Co2Sb2TeS (P21)

Co2Sb2TeS was built from CoPS (Pca21) by relaxing it anew from a structure of space group P21/c, then replacing P by Sb, then replacing 50% of the S by Te in an ordered pattern.

How was it computed?
We optimised the atoms and lattice with plane-wave r2SCAN in VASP, keeping the symmetry. For comparison we relaxed it with PBEsol (VASP) and the machine-learned potential MACE-MPA-0.

Computing times, on virtual CPUs of a shared AMD EPYC server
Method | k-points | One run
r2SCAN (VASP) | 6×6×6 | not given
r2SCAN (GPAW) | 6×6×6 | 12 min on 8 CPUs
PBEsol (VASP) | 6×6×6 | not given
OFR2 (VASP) | 6×6×6 | not given
revTPSS (VASP) | 6×6×6 | not given
HSE06 (VASP) | 6×6×6 | not given
MACE-MPA-0 | n/a | under 1 s on 1 CPU
PBEsol+DMFT (w2dynamics) | 6×6×6 | not given
One run is the wall time to compute the 12-atom cell from scratch, at fixed geometry with those k-points, plus any analysis of its bands, orbitals and charges, which differs between methods. HSE06 (VASP) takes its exact exchange from every second k-point along each axis. DMFT's k-points and times are for primitive cells, which can have fewer atoms, and one run covers its bands and all the iterations of its loop.

The properties listed below are for a state with no moment on Co. The formation energy's elemental references include the S8 molecule. The density of states is a broadened average over interpolated bands, and can be 20% or more from the value at the Fermi level itself. A review of the runs doubts the density of states, as the average over energy may be far from the value at the Fermi level itself, and can even change the other way.

Where are the atoms?
The crystal is monoclinic (P21). Its primitive cell in extended XYZ format, in Å:
12
Lattice="6.2947 0 -0.1292 0 6.0476 0 -1.6263 0 6.05" pbc="T T T"
Sb -0.48 0.783 5.165
Sb 5.22 5.206 0.72
Sb 4.335 3.806 3.781
Sb 0.261 2.182 2.176
Te 2.047 3.852 0.806
Te 3.435 0.828 2.09
S 2.686 2.227 5.095
S 1.169 5.251 3.851
Co 1.175 6.021 1.56
Co 3.407 0.054 4.445
Co 4.306 2.997 1.336
Co 0.448 3.078 4.501

What does the calculation predict?
Formation energy (eV/atom): r2SCAN gives −0.228, PBEsol gives −0.307, MACE-MPA-0 gives −0.248
Volume per atom (Å³): r2SCAN gives 19.09, PBEsol gives 18.51, MACE-MPA-0 gives 19.19
Bulk modulus (GPa): MACE-MPA-0 gives 101
Density of states within 0.4 eV of E_F (states/eV per atom): r2SCAN gives 0.25, PBEsol gives 0.36

It has no band gap in r2SCAN, and the states at the Fermi level are mainly Co d. Dynamical mean-field theory (PBEsol+DMFT in w2dynamics; U = 7.3 eV and J = 0.88 eV on Co d; a static U of 3 eV on S p and 2 eV on Sb p and 2 eV on Te p) describes the paramagnet at 600 K. Such results depend on U and J, and some true Mott insulators stay metals. The paramagnet is a Fermi liquid. It has a mass enhancement of 1.3 and no large unscreened d moment.

What is known of its stability?
At 0 K, MACE-MPA-0 finds no imaginary vibration at the zone centre. Its r2SCAN energy of mixing from CoSbS and CoSbTe in the P21/c structure is +65 meV/atom.